Relaxed structures from a DFT study of interstitial Cr in MoS2 (R3m)

They can include metastable forms and reference structures, such as a clean host or a free molecule. Learned potentials proposed many of the starting structures, and made any amorphous part.

A periodic cell (CrMo32S64, charge +2, atomic moments summing to 3.5 μB), relaxed in r2SCAN+rVV10:
97
Lattice="-12.7017 0 0 -6.3508 -11 0 -6.3508 -3.6667 12.3898" pbc="T T T"
Mo -19.05 -10.998 0
Mo -15.88 -10.998 0.001
Mo -17.465 -8.255 0.001
Mo -14.29 -8.254 0.002
Mo -7.938 -8.255 0.003
Mo -15.875 -5.521 0.011
Mo -12.703 -5.502 0.008
Mo -9.526 -5.503 0.009
Mo -6.353 -5.521 0.014
Mo -4.764 -2.765 0.02
Mo -14.274 -2.739 0.012
Mo -11.114 -2.748 0.009
Mo -7.955 -2.74 0.016
S -4.763 -0.92 1.543
S -15.878 -9.168 1.558
S -12.703 -9.176 1.553
S -9.525 -9.177 1.553
S -6.35 -9.169 1.558
S -14.286 -6.427 1.564
S -11.115 -6.426 1.558
S -7.942 -6.428 1.566
S -4.762 -6.429 1.568
S -12.698 -3.667 1.566
S -9.532 -3.667 1.568
S -6.356 -3.672 1.563
S -3.171 -3.672 1.56
S -11.114 -0.911 1.56
S -7.943 -0.909 1.566
S -1.584 -0.91 1.564
S -19.055 -10.989 4.628
S -15.874 -10.989 4.627
S -12.693 -10.991 4.633
S -9.535 -10.992 4.633
S -11.114 -8.252 4.632
S -17.464 -8.244 4.624
S -14.294 -8.245 4.619
S -7.933 -8.246 4.618
S -15.883 -5.489 4.619
S -12.713 -5.486 4.615
S -9.514 -5.486 4.613
S -6.343 -5.49 4.618
S -14.299 -2.736 4.623
S -11.114 -2.729 4.614
S -7.929 -2.735 4.621
S -4.763 -2.738 4.629
Mo -19.055 -12.824 6.177
Mo -15.874 -12.824 6.176
Mo -12.701 -12.822 6.186
Mo -9.528 -12.822 6.187
Mo -17.464 -10.075 6.181
Mo -14.286 -10.074 6.183
Mo -11.114 -10.087 6.199
Mo -7.942 -10.074 6.183
Mo -15.879 -7.323 6.176
Mo -12.715 -7.324 6.164
Mo -9.511 -7.323 6.163
Mo -6.348 -7.323 6.175
Mo -14.306 -4.565 6.172
Mo -11.113 -4.561 6.152
Mo -7.921 -4.565 6.169
Mo -4.763 -4.574 6.179
S -19.053 -10.993 7.736
S -15.876 -10.993 7.736
S -12.707 -11 7.744
S -9.521 -11 7.745
S -17.465 -8.239 7.734
S -14.295 -8.238 7.731
S -11.112 -8.218 7.728
S -7.932 -8.238 7.731
S -15.885 -5.489 7.732
S -12.706 -5.472 7.715
S -9.517 -5.471 7.713
S -6.344 -5.489 7.73
S -14.293 -2.738 7.735
S -11.113 -2.74 7.725
S -7.935 -2.739 7.733
S -4.764 -2.745 7.74
Cr -11.119 -6.44 9.341
S -22.23 -12.833 10.834
S -19.06 -12.832 10.834
S -15.87 -12.832 10.835
S -12.7 -12.833 10.835
S -20.636 -10.092 10.841
S -17.464 -10.084 10.842
S -14.294 -10.092 10.843
S -11.115 -10.093 10.843
S -19.043 -7.334 10.845
S -15.887 -7.334 10.846
S -17.465 -4.584 10.838
S -14.309 -4.585 10.834
S -11.115 -4.573 10.835
S -7.919 -4.584 10.832
S -12.754 -7.365 10.858
S -9.48 -7.363 10.854
Mo -17.465 -11.926 12.388
Mo -12.722 -3.674 12.383
Mo -9.507 -3.674 12.382

A periodic cell (CrMo32S64, charge +1, atomic moments summing to 4.3 μB), relaxed in r2SCAN+rVV10:
97
Lattice="-12.7017 0 0 -6.3508 -11 0 -6.3508 -3.6667 12.3898" pbc="T T T"
Mo -19.049 -10.998 0.012
Mo -15.881 -10.998 0.012
Mo -12.716 -10.99 0.017
Mo -9.513 -10.99 0.017
Mo -17.466 -8.255 0.012
Mo -14.29 -8.251 0.014
Mo -11.114 -8.252 0.014
Mo -7.939 -8.251 0.014
Mo -15.875 -5.518 0.018
Mo -12.704 -5.499 0.014
Mo -9.525 -5.499 0.015
Mo -6.354 -5.519 0.02
Mo -4.764 -2.751 0.008
Mo -14.273 -2.744 0.018
Mo -11.115 -2.75 0.015
Mo -7.956 -2.744 0.02
S -15.879 -9.168 1.568
S -12.705 -9.165 1.571
S -9.524 -9.165 1.572
S -6.349 -9.169 1.568
S -14.288 -6.422 1.573
S -11.114 -6.418 1.566
S -7.94 -6.422 1.574
S -4.763 -6.427 1.575
S -12.698 -3.667 1.573
S -9.531 -3.666 1.574
S -6.347 -3.665 1.557
S -3.179 -3.665 1.556
S -11.114 -0.915 1.568
S -7.946 -0.912 1.575
S -4.763 -0.921 1.554
S -1.581 -0.913 1.574
S -19.051 -10.999 4.626
S -15.877 -10.999 4.626
S -12.703 -11.007 4.617
S -9.524 -11.006 4.617
S -17.464 -8.25 4.626
S -14.296 -8.254 4.615
S -11.114 -8.26 4.613
S -7.93 -8.254 4.615
S -15.884 -5.497 4.617
S -12.71 -5.495 4.612
S -9.517 -5.495 4.612
S -6.344 -5.497 4.617
S -14.295 -2.745 4.617
S -11.113 -2.74 4.615
S -7.933 -2.745 4.617
S -4.763 -2.75 4.624
Mo -17.465 -10.082 6.181
Mo -14.288 -10.083 6.176
Mo -11.115 -10.103 6.164
Mo -7.941 -10.084 6.175
Mo -15.877 -7.33 6.175
Mo -12.712 -7.338 6.155
Mo -9.517 -7.338 6.155
Mo -6.351 -7.33 6.176
Mo -14.307 -4.574 6.164
Mo -11.114 -4.572 6.154
Mo -7.923 -4.573 6.165
Mo -4.764 -4.583 6.176
Mo -12.704 -1.834 6.175
Mo -9.525 -1.834 6.175
Mo -6.352 -1.832 6.176
Mo -3.176 -1.832 6.176
S -19.055 -11.001 7.732
S -15.875 -11.001 7.733
S -12.702 -11.006 7.73
S -9.526 -11.006 7.731
S -11.114 -8.263 7.708
S -17.465 -8.247 7.733
S -14.29 -8.249 7.728
S -7.938 -8.25 7.727
S -15.883 -5.496 7.73
S -12.712 -5.492 7.709
S -9.517 -5.493 7.71
S -6.346 -5.497 7.731
S -14.295 -2.746 7.73
S -11.114 -2.749 7.727
S -7.934 -2.746 7.731
S -4.763 -2.75 7.733
Cr -11.121 -6.426 9.384
S -22.229 -12.835 10.846
S -19.057 -12.825 10.848
S -15.871 -12.825 10.848
S -12.701 -12.835 10.846
S -20.635 -10.093 10.848
S -14.294 -10.093 10.849
S -9.47 -7.366 10.847
S -19.042 -7.334 10.849
S -15.887 -7.333 10.85
S -17.465 -4.583 10.847
S -11.113 -4.52 10.845
S -17.464 -10.083 10.851
S -11.114 -10.095 10.852
S -12.76 -7.368 10.85
S -14.298 -4.58 10.851
S -7.929 -4.579 10.851

A periodic cell (CrMo16S32, atomic moments summing to 3.3 μB), relaxed in r2SCAN+rVV10:
49
Lattice="6.3508 -3.6667 -6.1949 0 7.3333 -6.1949 6.3508 3.6667 6.1949" pbc="T T T"
S 6.312 3.686 -7.822
Mo 6.306 1.867 -6.263
Mo 4.734 4.598 -6.255
Mo 7.887 4.613 -6.267
Mo 4.768 -0.885 -6.146
Mo 9.507 7.301 -6.139
S 6.371 -1.831 -4.654
S 7.85 0.895 -4.697
S 3.154 3.694 -4.688
S 6.316 3.687 -4.703
S 9.502 3.837 -4.677
S 1.581 6.421 -4.69
S 4.728 6.423 -4.69
S 4.746 0.973 -4.646
S 7.877 6.403 -4.646
S 11.131 6.402 -4.644
Cr 9.522 1.928 -3.574
S 4.749 -0.895 -1.607
S 7.939 -0.876 -1.577
S 11.07 -0.876 -1.575
S 3.151 1.833 -1.632
S 6.359 1.853 -1.576
S 12.651 1.855 -1.571
S 1.562 4.596 -1.614
S 4.746 4.592 -1.623
S 7.931 4.57 -1.579
S 11.08 4.568 -1.578
S 9.503 7.333 -1.611
S 3.151 7.354 -1.623
S 6.343 7.355 -1.627
S 9.506 1.824 -1.387
Mo 3.155 0.013 -0.057
Mo 1.583 2.737 -0.067
Mo 4.728 2.735 -0.073
Mo 3.161 5.511 -0.085
Mo 6.349 5.531 -0.073
Mo 4.769 8.278 -0.071
Mo 7.924 8.264 -0.06
Mo 6.331 0.013 -0.032
Mo 12.679 0.013 -0.028
Mo 7.892 2.781 0.045
Mo 9.507 5.509 -0.032
S 3.156 1.839 1.501
S 6.289 1.835 1.537
S 4.814 4.553 1.491
S 7.912 4.639 1.543
S 6.34 7.351 1.492
S 9.503 1.843 1.6
S 7.906 2.773 4.591

A periodic cell (CrMo16S32, charge +3, net moment 3 μB), relaxed in HSE06:
49
Lattice="6.3508 -3.6667 -6.1949 0 7.3333 -6.1949 6.3508 3.6667 6.1949" pbc="T T T"
Cr 7.94 4.563 -9.254
S 4.742 6.407 -7.754
S 6.332 3.634 -7.744
Mo 3.182 1.814 -6.179
Mo 6.366 1.791 -6.21
Mo 4.754 4.583 -6.209
Mo 7.941 4.563 -6.189
Mo 3.184 7.307 -6.207
Mo 6.329 7.312 -6.216
Mo 9.552 7.312 -6.216
S 4.771 0.907 -4.653
S 7.94 0.901 -4.659
S 3.194 3.644 -4.651
S 6.351 3.645 -4.679
S 9.53 3.645 -4.678
S 4.773 6.394 -4.662
S 7.94 6.401 -4.682
S 11.108 6.395 -4.661
S 6.373 -1.865 -4.647
S 1.59 6.414 -4.649
S 7.94 -0.913 -1.553
S 1.589 4.536 -1.555
S 4.787 10.073 -1.559
S 3.189 1.819 -1.528
S 6.345 1.836 -1.532
S 9.536 1.836 -1.532
S 12.691 1.819 -1.527
S 4.78 4.547 -1.527
S 11.101 4.547 -1.527
S 7.94 4.567 -1.523
S 3.198 7.3 -1.549
S 6.373 7.308 -1.527
S 9.507 7.308 -1.527
S 7.94 10.043 -1.525
Mo 1.59 2.734 -0.01
Mo 4.78 2.734 0.022
Mo 7.941 2.726 0.01
Mo 11.101 2.734 0.022
Mo 3.165 5.457 -0.015
Mo 6.349 5.481 0.015
Mo 4.776 8.249 -0.013
Mo 7.941 8.21 0.028
Mo 6.346 10.974 -0.012
S 3.158 1.801 1.547
S 6.362 1.8 1.539
S 9.518 1.8 1.539
S 4.759 4.573 1.542
S 6.337 7.311 1.545
S 7.94 4.56 1.551

A periodic cell (CrMo16S32, charge +2, net moment 4 μB), relaxed in HSE06:
49
Lattice="6.3508 -3.6667 -6.1949 0 7.3333 -6.1949 6.3508 3.6667 6.1949" pbc="T T T"
Cr 7.94 4.533 -9.24
S 6.294 3.616 -7.702
S 4.749 6.391 -7.745
S 7.94 6.404 -7.737
Mo 3.176 1.813 -6.178
Mo 6.348 1.79 -6.187
Mo 1.59 4.55 -6.163
Mo 7.94 4.549 -6.18
Mo 4.744 4.576 -6.179
Mo 6.334 7.31 -6.214
Mo 9.547 7.31 -6.214
S 6.345 -1.831 -4.691
S 7.941 0.885 -4.658
S 6.348 3.64 -4.654
S 9.533 3.64 -4.655
S 1.59 6.428 -4.671
S 4.767 6.412 -4.658
S 7.94 6.397 -4.68
S 11.114 6.412 -4.658
S 4.757 0.889 -4.649
S 3.181 3.639 -4.635
S 3.191 1.824 -1.555
S 6.354 1.821 -1.55
S 12.69 1.824 -1.554
S 9.527 1.821 -1.55
S 1.589 4.569 -1.545
S 4.782 4.564 -1.535
S 7.94 4.572 -1.527
S 11.098 4.564 -1.534
S 3.234 7.283 -1.508
S 6.372 7.313 -1.516
S 9.508 7.313 -1.516
S 7.94 10.048 -1.529
S 4.78 10.058 -1.55
Mo 3.188 -0.014 -0.023
Mo 1.59 2.742 -0.034
Mo 4.788 2.738 -0.011
Mo 7.941 2.722 -0.005
Mo 11.094 2.737 -0.01
Mo 3.182 5.457 0.007
Mo 6.354 5.48 0.017
Mo 4.786 8.243 0.015
S 3.187 1.836 1.502
S 6.36 1.805 1.525
S 9.521 1.804 1.526
S 7.94 4.549 1.547
S 4.773 4.556 1.545
S 6.349 7.305 1.56
Mo 6.342 3.653 6.172

A periodic cell (CrMo16S32, charge +1, net moment 5 μB), relaxed in HSE06:
49
Lattice="6.3508 -3.6667 -6.1949 0 7.3333 -6.1949 6.3508 3.6667 6.1949" pbc="T T T"
Cr 7.937 4.551 -9.187
S 6.288 3.612 -7.725
S 4.762 6.397 -7.733
Mo 6.347 1.794 -6.19
Mo 4.745 4.565 -6.188
Mo 7.941 4.562 -6.201
Mo 3.182 7.308 -6.214
Mo 6.34 7.325 -6.19
Mo 9.543 7.325 -6.19
S 6.345 -1.847 -4.684
S 4.76 0.895 -4.651
S 7.941 0.888 -4.659
S 6.356 3.648 -4.67
S 9.525 3.648 -4.671
S 1.59 6.386 -4.68
S 4.758 6.4 -4.657
S 7.941 6.392 -4.671
S 11.123 6.4 -4.657
S 3.175 3.64 -4.649
S 7.94 -0.868 -1.533
S 3.187 1.818 -1.544
S 6.355 1.825 -1.538
S 9.525 1.825 -1.538
S 12.693 1.818 -1.544
S 1.589 4.563 -1.539
S 4.777 4.559 -1.537
S 7.94 4.563 -1.529
S 11.103 4.559 -1.537
S 3.24 7.279 -1.53
S 6.363 7.305 -1.536
S 9.517 7.305 -1.536
S 4.768 10.063 -1.539
S 7.94 10.05 -1.544
Mo 1.59 2.735 -0.023
Mo 4.783 2.738 -0.006
Mo 7.941 2.727 0.006
Mo 11.099 2.738 -0.006
Mo 3.183 5.46 0.005
Mo 6.354 5.478 0.006
Mo 9.528 5.477 0.007
Mo 4.785 8.232 0.006
Mo 7.941 8.209 -0.005
Mo 6.349 10.975 -0.02
S 3.185 1.82 1.512
S 6.355 1.816 1.543
S 9.527 1.816 1.543
S 4.77 4.562 1.544
S 7.94 4.561 1.544
S 6.355 7.307 1.545

A periodic cell (CrMo16S32, net moment 4 μB), relaxed in HSE06:
49
Lattice="6.3508 -3.6667 -6.1949 0 7.3333 -6.1949 6.3508 3.6667 6.1949" pbc="T T T"
Cr 7.945 4.564 -9.17
S 6.277 3.634 -7.723
Mo 3.171 1.835 -6.191
Mo 6.355 1.804 -6.194
Mo 4.715 4.607 -6.196
Mo 7.961 4.556 -6.221
S 6.345 -1.829 -4.685
S 4.76 0.918 -4.658
S 7.943 0.906 -4.663
S 3.172 3.658 -4.651
S 6.347 3.673 -4.693
S 9.539 3.662 -4.684
S 1.587 6.407 -4.685
S 4.75 6.425 -4.665
S 7.933 6.405 -4.696
S 11.126 6.42 -4.664
S 4.752 -0.909 -1.54
S 7.933 -0.845 -1.528
S 3.191 1.845 -1.542
S 6.354 1.849 -1.541
S 9.527 1.844 -1.534
S 12.69 1.839 -1.544
S 1.591 4.58 -1.543
S 4.784 4.581 -1.538
S 7.943 4.578 -1.531
S 11.102 4.582 -1.535
S 3.258 7.289 -1.538
S 6.364 7.321 -1.54
S 9.514 7.319 -1.544
S 4.769 10.086 -1.541
S 7.938 10.066 -1.542
Mo 3.176 0.004 -0.021
Mo 6.313 0.028 0
Mo 9.555 0.014 0.001
Mo 7.936 2.747 0.003
Mo 1.585 2.755 -0.023
Mo 4.791 2.768 -0.008
Mo 11.101 2.764 -0.007
Mo 3.184 5.47 0
Mo 6.363 5.497 0.003
Mo 7.944 8.213 -0.008
Mo 4.795 8.266 -0.001
S 3.187 1.843 1.509
S 6.353 1.84 1.539
S 9.528 1.836 1.535
S 4.776 4.584 1.539
S 7.943 4.577 1.539
S 6.357 7.325 1.539
Mo 6.346 3.666 6.173

A periodic cell (CrMo16S32, charge -2, net moment 2 μB), relaxed in HSE06:
49
Lattice="6.3508 -3.6667 -6.1949 0 7.3333 -6.1949 6.3508 3.6667 6.1949" pbc="T T T"
S 7.923 0.924 -7.768
S 6.355 3.668 -7.76
S 9.55 3.701 -7.711
S 7.933 6.409 -7.744
S 11.084 6.431 -7.476
Mo 7.886 -0.896 -6.227
Mo 6.339 1.84 -6.229
Mo 9.489 1.85 -6.23
Mo 1.594 4.579 -6.197
Mo 4.763 4.574 -6.229
Mo 7.91 4.592 -6.201
Mo 3.17 7.28 -6.232
Mo 6.331 7.295 -6.234
Mo 0.104 7.335 -6.117
S 4.769 0.939 -4.679
S 7.92 0.926 -4.691
S 3.197 3.658 -4.684
S 6.331 3.657 -4.683
S 9.488 3.653 -4.655
S 4.756 6.402 -4.689
S 6.335 -1.794 -4.641
S 1.651 6.377 -4.618
S 7.852 6.383 -4.629
S 11.089 6.429 -4.625
S 4.755 -0.932 -1.583
S 6.361 1.842 -1.551
S 7.969 4.594 -1.582
S 11.12 4.574 -1.565
S 9.52 7.338 -1.562
S 7.917 10.066 -1.551
S 3.153 1.826 -1.55
S 9.545 1.827 -1.548
S 12.674 1.798 -1.527
S 4.771 4.576 -1.545
S 6.355 7.348 -1.55
Mo 4.75 2.721 -0.02
Mo 7.997 2.788 -0.036
Mo 11.107 2.761 -0.005
Mo 6.419 5.519 -0.039
Mo 9.545 5.505 -0.035
Mo 9.378 0.068 0.078
Mo 4.829 8.162 0.081
S 3.071 1.779 1.491
S 6.448 1.791 1.486
S 7.971 4.595 1.505
S 4.77 4.699 1.501
S 9.532 1.906 1.572
S 6.42 7.287 1.579
Cr 4.761 2.75 2.702

A periodic cell (CrMo16S32, charge -4), relaxed in HSE06:
49
Lattice="6.3508 -3.6667 -6.1949 0 7.3333 -6.1949 6.3508 3.6667 6.1949" pbc="T T T"
Mo 6.38 3.675 -12.334
S 7.919 0.925 -7.767
S 6.364 3.679 -7.746
S 11.113 6.408 -7.703
Mo 7.924 -0.877 -6.231
Mo 6.349 1.836 -6.219
Mo 9.48 1.823 -6.226
Mo 4.763 4.592 -6.217
Mo 7.957 4.595 -6.207
Mo 3.186 7.302 -6.242
Mo 6.337 7.303 -6.244
Mo 11.114 4.543 -6.135
Mo 9.497 7.342 -6.14
S 6.36 -1.793 -4.656
S 4.762 0.926 -4.682
S 7.926 0.919 -4.661
S 9.495 3.623 -4.652
S 3.174 3.671 -4.689
S 6.351 3.672 -4.688
S 1.628 6.414 -4.654
S 4.763 6.428 -4.682
S 7.897 6.416 -4.657
S 11.113 6.408 -4.629
S 4.76 -0.928 -1.579
S 3.171 1.835 -1.55
S 6.349 1.836 -1.552
S 7.956 4.594 -1.576
S 11.114 4.576 -1.553
S 9.51 7.347 -1.551
S 7.981 -0.912 -1.543
S 9.527 1.801 -1.529
S 4.761 4.583 -1.536
S 3.203 7.347 -1.529
S 6.319 7.348 -1.53
Mo 4.759 2.739 -0.034
Mo 11.114 2.744 -0.01
Mo 7.951 2.792 -0.04
Mo 6.399 5.488 -0.033
Mo 9.528 5.503 -0.026
Mo 7.918 8.262 -0.012
S 9.513 1.875 1.536
S 7.95 4.585 1.533
S 6.38 7.289 1.543
S 3.135 1.817 1.637
S 6.388 1.819 1.631
S 4.763 4.615 1.651
Cr 4.765 2.722 2.58
S 7.893 2.755 4.652
S 6.348 5.467 4.667

A periodic cell (CrMo16S32, charge -3, net moment 1 μB), relaxed in HSE06:
49
Lattice="6.3508 -3.6667 -6.1949 0 7.3333 -6.1949 6.3508 3.6667 6.1949" pbc="T T T"
S 4.768 0.932 -7.759
S 7.917 0.931 -7.772
S 3.172 3.692 -7.76
S 6.356 3.694 -7.758
S 8.004 6.42 -7.711
S 11.106 6.368 -7.48
Mo 4.762 -0.885 -6.197
Mo 7.869 -0.881 -6.231
Mo 3.192 1.861 -6.231
Mo 6.346 1.861 -6.23
Mo 9.475 1.871 -6.234
Mo 4.763 4.602 -6.226
Mo 7.951 4.555 -6.2
Mo 3.134 7.306 -6.226
Mo 6.361 -3.535 -6.112
S 7.919 0.936 -4.697
S 4.768 0.967 -4.681
S 3.196 3.675 -4.681
S 6.334 3.679 -4.682
S 1.576 6.381 -4.658
S 4.759 6.432 -4.695
S 7.935 6.391 -4.656
S 6.329 -1.728 -4.602
S 9.474 3.62 -4.618
S 11.108 6.374 -4.63
S 4.758 -0.9 -1.56
S 3.107 1.811 -1.57
S 6.406 1.825 -1.564
S 9.564 1.85 -1.561
S 12.662 1.849 -1.558
S 7.97 4.598 -1.579
S 3.176 7.342 -1.559
S 6.354 7.33 -1.567
S 4.764 4.513 -1.521
S 7.853 10.08 -1.512
Mo 6.38 -0.018 -0.031
Mo 4.749 2.586 -0.036
Mo 8.015 2.792 -0.038
Mo 6.416 5.529 -0.041
Mo 7.922 8.202 -0.005
Mo 9.501 0.127 0.079
Mo 4.78 8.059 0.068
S 3.018 1.765 1.532
S 6.494 1.781 1.526
S 4.766 4.604 1.458
S 7.969 4.603 1.497
S 9.545 1.936 1.593
S 6.41 7.272 1.584
Cr 4.752 2.673 2.693

A periodic cell (CrMo16S32, charge -2, net moment 4 μB), relaxed in HSE06:
49
Lattice="6.3508 -3.6667 -6.1949 0 7.3333 -6.1949 6.3508 3.6667 6.1949" pbc="T T T"
Cr 7.943 4.568 -9.145
S 4.755 0.919 -7.716
S 6.277 3.625 -7.721
S 1.588 6.412 -7.739
Mo 6.397 1.794 -6.189
Mo 9.482 1.795 -6.188
Mo 4.724 4.609 -6.196
Mo 7.94 4.565 -6.211
S 6.357 -1.831 -4.684
S 4.756 0.92 -4.669
S 3.167 3.665 -4.658
S 6.344 3.667 -4.682
S 9.537 3.668 -4.685
S 1.588 6.43 -4.686
S 7.942 6.421 -4.692
S 7.939 0.894 -4.634
S 4.749 6.414 -4.65
S 11.134 6.415 -4.65
S 4.757 -0.923 -1.56
S 12.693 1.839 -1.553
S 1.588 4.573 -1.571
S 7.938 4.575 -1.553
S 7.941 -0.834 -1.524
S 3.185 1.84 -1.547
S 6.36 1.843 -1.538
S 9.521 1.847 -1.534
S 4.771 4.586 -1.521
S 3.253 7.293 -1.522
S 6.366 7.321 -1.547
S 9.515 7.321 -1.547
Mo 3.211 -0.005 -0.027
Mo 6.287 0.012 0.002
Mo 9.598 0.012 0.001
Mo 12.67 0 -0.028
Mo 4.787 2.749 -0.01
Mo 1.583 2.771 -0.029
Mo 7.936 2.768 0.001
Mo 11.106 2.751 -0.009
Mo 6.396 5.497 0
Mo 9.482 5.5 0
Mo 7.944 8.218 -0.018
Mo 4.809 8.279 -0.002
S 3.173 1.837 1.506
S 6.36 1.836 1.539
S 9.521 1.838 1.535
S 4.772 4.586 1.526
S 6.365 7.331 1.538
S 7.939 4.58 1.553
S 4.773 2.745 4.633

A periodic cell (CrMo16S32, charge -4, net moment 6 μB), relaxed in HSE06:
49
Lattice="6.3508 -3.6667 -6.1949 0 7.3333 -6.1949 6.3508 3.6667 6.1949" pbc="T T T"
Cr 7.959 4.564 -9.123
S 6.333 -1.803 -7.745
S 4.763 0.948 -7.712
S 6.262 3.622 -7.699
Mo 6.479 1.749 -6.194
Mo 7.934 4.574 -6.209
Mo 4.669 4.653 -6.195
Mo 11.163 4.729 -6.189
Mo 3.292 7.305 -6.221
Mo 6.22 7.292 -6.193
Mo 9.67 7.322 -6.192
S 6.348 -1.806 -4.683
S 4.764 0.956 -4.681
S 9.557 3.646 -4.707
S 3.131 3.676 -4.66
S 6.323 3.656 -4.703
S 7.946 6.432 -4.706
S 1.581 6.467 -4.714
S 7.97 0.852 -4.594
S 4.745 6.393 -4.568
S 11.146 6.447 -4.558
S 4.758 -0.948 -1.638
S 1.616 4.538 -1.616
S 7.939 4.585 -1.565
S 1.581 -0.882 -1.516
S 7.945 -0.829 -1.498
S 3.185 1.827 -1.548
S 6.368 1.822 -1.529
S 9.527 1.847 -1.534
S 4.785 4.551 -1.537
S 3.272 7.277 -1.498
S 6.335 7.325 -1.526
S 9.477 7.344 -1.543
Mo 12.601 0.017 -0.026
Mo 4.785 2.733 -0.006
Mo 1.586 2.768 -0.031
Mo 7.95 2.788 -0.008
Mo 11.1 2.772 -0.006
Mo 3.143 5.378 0.001
Mo 6.375 5.46 -0.008
Mo 9.466 5.529 -0.006
Mo 7.917 8.243 -0.008
S 3.173 1.823 1.512
S 6.374 1.82 1.522
S 9.521 1.846 1.528
S 4.788 4.559 1.53
S 6.333 7.319 1.519
S 7.938 4.585 1.552
S 4.778 2.767 4.548

A periodic cell (CrMo16S32, charge +3, net moment 3 μB), relaxed in DD-RSH-CAM:
49
Lattice="6.3508 -3.6667 -6.1949 0 7.3333 -6.1949 6.3508 3.6667 6.1949" pbc="T T T"
Cr 7.94 4.563 -9.26
S 4.742 6.407 -7.753
S 6.33 3.632 -7.739
Mo 3.181 1.814 -6.179
Mo 6.365 1.789 -6.208
Mo 4.752 4.583 -6.207
Mo 7.941 4.563 -6.185
Mo 3.184 7.307 -6.208
Mo 6.328 7.313 -6.215
Mo 9.553 7.313 -6.215
S 6.368 -1.861 -4.652
S 4.769 0.906 -4.653
S 7.94 0.901 -4.659
S 3.193 3.643 -4.65
S 6.35 3.645 -4.678
S 9.531 3.645 -4.677
S 1.59 6.409 -4.653
S 4.772 6.395 -4.662
S 7.94 6.403 -4.681
S 11.108 6.395 -4.661
S 1.589 4.537 -1.554
S 4.787 10.074 -1.558
S 7.94 -0.911 -1.549
S 3.189 1.82 -1.529
S 6.345 1.836 -1.533
S 9.535 1.836 -1.532
S 12.691 1.819 -1.528
S 4.78 4.548 -1.528
S 11.1 4.547 -1.528
S 7.94 4.567 -1.524
S 3.199 7.299 -1.544
S 6.373 7.308 -1.527
S 9.507 7.308 -1.528
S 7.94 10.043 -1.525
Mo 1.59 2.734 -0.011
Mo 4.781 2.735 0.02
Mo 7.941 2.726 0.01
Mo 11.1 2.735 0.02
Mo 3.166 5.456 -0.013
Mo 6.349 5.48 0.015
Mo 4.778 8.249 -0.012
Mo 7.941 8.208 0.026
Mo 6.346 10.974 -0.012
S 3.162 1.804 1.542
S 6.363 1.801 1.539
S 9.518 1.801 1.539
S 4.761 4.573 1.542
S 6.338 7.309 1.545
S 7.94 4.56 1.551

A periodic cell (CrMo16S32, charge +2, net moment 4 μB), relaxed in DD-RSH-CAM:
49
Lattice="6.3508 -3.6667 -6.1949 0 7.3333 -6.1949 6.3508 3.6667 6.1949" pbc="T T T"
Cr 7.94 4.534 -9.247
S 6.292 3.614 -7.692
S 4.751 6.39 -7.744
S 7.94 6.408 -7.728
Mo 3.175 1.812 -6.178
Mo 6.348 1.787 -6.184
Mo 1.59 4.547 -6.167
Mo 7.94 4.549 -6.174
Mo 4.742 4.576 -6.177
Mo 6.334 7.312 -6.211
Mo 9.548 7.312 -6.21
S 6.339 -1.828 -4.701
S 7.941 0.883 -4.657
S 6.346 3.639 -4.651
S 9.535 3.639 -4.652
S 1.59 6.42 -4.681
S 4.765 6.412 -4.658
S 7.94 6.399 -4.676
S 11.116 6.412 -4.658
S 4.755 0.888 -4.649
S 3.179 3.637 -4.635
S 3.192 1.824 -1.557
S 6.355 1.821 -1.551
S 9.526 1.821 -1.55
S 12.688 1.824 -1.557
S 1.589 4.57 -1.545
S 4.782 4.566 -1.535
S 7.94 4.572 -1.528
S 11.098 4.565 -1.534
S 3.237 7.281 -1.497
S 6.371 7.313 -1.517
S 9.508 7.312 -1.517
S 7.94 10.047 -1.532
S 4.778 10.057 -1.548
Mo 3.188 -0.014 -0.027
Mo 1.59 2.742 -0.038
Mo 4.79 2.739 -0.014
Mo 7.941 2.722 -0.005
Mo 11.092 2.739 -0.012
Mo 3.183 5.454 0.01
Mo 6.355 5.479 0.016
Mo 4.788 8.242 0.018
S 3.192 1.839 1.492
S 6.36 1.807 1.526
S 9.521 1.806 1.527
S 7.94 4.549 1.548
S 4.775 4.555 1.545
S 6.351 7.304 1.56
Mo 6.342 3.653 6.169

A periodic cell (CrMo16S32, charge +1, net moment 5 μB), relaxed in DD-RSH-CAM:
49
Lattice="6.3508 -3.6667 -6.1949 0 7.3333 -6.1949 6.3508 3.6667 6.1949" pbc="T T T"
Cr 7.937 4.551 -9.196
S 6.288 3.611 -7.716
S 4.763 6.396 -7.732
Mo 6.347 1.793 -6.188
Mo 4.744 4.565 -6.186
Mo 7.941 4.562 -6.194
Mo 3.182 7.308 -6.216
Mo 6.339 7.326 -6.188
Mo 9.543 7.326 -6.188
S 6.341 -1.845 -4.691
S 4.759 0.894 -4.651
S 7.941 0.886 -4.659
S 6.354 3.647 -4.667
S 9.527 3.647 -4.667
S 1.59 6.382 -4.687
S 4.757 6.401 -4.656
S 7.941 6.394 -4.668
S 11.125 6.401 -4.657
S 3.173 3.64 -4.65
S 7.94 -0.867 -1.524
S 3.188 1.818 -1.546
S 6.356 1.824 -1.539
S 9.524 1.824 -1.539
S 12.692 1.818 -1.547
S 1.589 4.564 -1.538
S 4.777 4.56 -1.538
S 7.94 4.563 -1.529
S 11.103 4.56 -1.537
S 3.24 7.279 -1.522
S 6.362 7.305 -1.537
S 9.518 7.305 -1.536
S 7.94 10.05 -1.546
S 4.767 10.063 -1.537
Mo 1.59 2.735 -0.025
Mo 4.785 2.738 -0.009
Mo 7.941 2.727 0.006
Mo 11.097 2.738 -0.009
Mo 3.184 5.46 0.007
Mo 6.354 5.477 0.006
Mo 9.528 5.477 0.006
Mo 4.786 8.232 0.008
Mo 7.941 8.207 -0.008
Mo 6.349 10.975 -0.022
S 3.189 1.822 1.504
S 6.355 1.817 1.543
S 9.527 1.817 1.543
S 4.771 4.561 1.543
S 7.941 4.561 1.543
S 6.357 7.307 1.545
